Relaxed structures: MnCoPd6

In MnCoPd6, a fraction x of the Mn atoms was replaced by Ni. Every composition used one cell of 16 atoms with 2 of these sites, and the atoms and the lattice relaxed.

MnCoPd6 (P4/mmm), spin-polarized, relaxed in PBEsol (VASP):
{"group": "P4/mmm", "cell": {"a": 3.819, "c": 7.69}, "sites": [["Co", "1b", 0, 0, 0.5], ["Mn", "1a", 0, 0, 0], ["Pd", "1c", 0.5, 0.5, 0], ["Pd", "1d", 0.5, 0.5, 0.5], ["Pd", "4i", 0, 0.5, 0.2543]]}

NiCoPd6 (P4/mmm), spin-polarized, relaxed in PBEsol (VASP):
{"group": "P4/mmm", "cell": {"a": 3.788, "c": 7.609}, "sites": [["Co", "1b", 0, 0, 0.5], ["Ni", "1a", 0, 0, 0], ["Pd", "1c", 0.5, 0.5, 0], ["Pd", "1d", 0.5, 0.5, 0.5], ["Pd", "4i", 0, 0.5, 0.2511]]}
